Relaxed structures: Sc2TeSe

Superlattices of Sc2TeSe and In2TeSe were built with (10-10) interfaces. Each has n planes of Sc and then n of In, and n was varied. Indices refer to the conventional cell of the ordered crystal (R3m). Each stands free: its atoms and lattice relaxed, so the two kinds of layer share one in-plane lattice. The two pure crystals are given unstrained, in the same structure.

ScInTeSe (Pm), 1 + 1 superlattice, relaxed in r2SCAN (VASP):
{"group": "Pm", "cell": {"a": 7.489, "b": 4.027, "c": 7.511, "beta": 110.25}, "sites": [["In", "1a", 0.455, 0, 0.8204], ["In", "1a", 0.9542, 0, 0.9814], ["Sc", "1b", 0.0205, 0.5, 0.5051], ["Sc", "1b", 0.4457, 0.5, 0.3099], ["Se", "1a", 0.2095, 0, 0.3762], ["Se", "1b", 0.1905, 0.5, 0.9091], ["Te", "1a", 0.7386, 0, 0.5512], ["Te", "1b", 0.7266, 0.5, 0.127]]}

ScInTeSe (Pm), 1 + 1 superlattice, relaxed in PBEsol (VASP):
{"group": "Pm", "cell": {"a": 7.353, "b": 3.95, "c": 7.423, "beta": 111.07}, "sites": [["In", "1a", 0.4496, 0, 0.8072], ["In", "1a", 0.945, 0, 0.9785], ["Sc", "1b", 0.0416, 0.5, 0.5166], ["Sc", "1b", 0.4417, 0.5, 0.3117], ["Se", "1a", 0.2072, 0, 0.3696], ["Se", "1b", 0.1869, 0.5, 0.9178], ["Te", "1a", 0.742, 0, 0.5496], ["Te", "1b", 0.7265, 0.5, 0.1291]]}

ScInTeSe (Pm), 2 + 2 superlattice, relaxed in r2SCAN (VASP):
{"group": "Pm", "cell": {"a": 9.389, "b": 4.07, "c": 13.325, "beta": 103.37}, "sites": [["In", "1a", 0.0919, 0, 0.9215], ["In", "1a", 0.4245, 0, 0.819], ["In", "1b", 0.2946, 0.5, 0.1175], ["In", "1b", 0.8001, 0.5, 0.0908], ["Sc", "1a", 0.4503, 0, 0.5225], ["Sc", "1a", 0.6659, 0, 0.3252], ["Sc", "1b", 0.0027, 0.5, 0.52], ["Sc", "1b", 0.7869, 0.5, 0.7306], ["Se", "1a", 0.1666, 0, 0.498], ["Se", "1a", 0.7789, 0, 0.8572], ["Se", "1b", 0.4932, 0.5, 0.6594], ["Se", "1b", 0.849, 0.5, 0.3235], ["Te", "1a", 0.5476, 0, 0.1058], ["Te", "1a", 0.7809, 0, 0.558], ["Te", "1b", 0.1028, 0.5, 0.7524], ["Te", "1b", 0.4431, 0.5, 0.3591]]}

ScInTeSe (Pm), 2 + 2 superlattice, relaxed in PBEsol (VASP):
{"group": "Pm", "cell": {"a": 9.258, "b": 4.012, "c": 12.924, "beta": 103.29}, "sites": [["In", "1a", 0.0871, 0, 0.9317], ["In", "1a", 0.4138, 0, 0.8214], ["In", "1b", 0.2953, 0.5, 0.1147], ["In", "1b", 0.8028, 0.5, 0.0803], ["Sc", "1a", 0.4542, 0, 0.5232], ["Sc", "1a", 0.6679, 0, 0.3223], ["Sc", "1b", 0.0018, 0.5, 0.5193], ["Sc", "1b", 0.7875, 0.5, 0.7327], ["Se", "1a", 0.1691, 0, 0.4995], ["Se", "1a", 0.7737, 0, 0.8633], ["Se", "1b", 0.4935, 0.5, 0.6621], ["Se", "1b", 0.8527, 0.5, 0.3187], ["Te", "1a", 0.5463, 0, 0.0981], ["Te", "1a", 0.7827, 0, 0.5592], ["Te", "1b", 0.1061, 0.5, 0.7578], ["Te", "1b", 0.4447, 0.5, 0.3561]]}

In2TeSe (R3m), relaxed in r2SCAN (VASP):
{"group": "R3m", "cell": {"a": 4.189, "c": 22.414}, "sites": [["In", "3a", 0, 0, 0.8182], ["In", "3a", 0, 0, 0.9951], ["Se", "3a", 0, 0, 0.396], ["Te", "3a", 0, 0, 0.5808]]}

In2TeSe (R3m), relaxed in PBEsol (VASP):
{"group": "R3m", "cell": {"a": 4.13, "c": 22.038}, "sites": [["In", "3a", 0, 0, 0.0047], ["In", "3a", 0, 0, 0.1826], ["Se", "3a", 0, 0, 0.6003], ["Te", "3a", 0, 0, 0.4223]]}
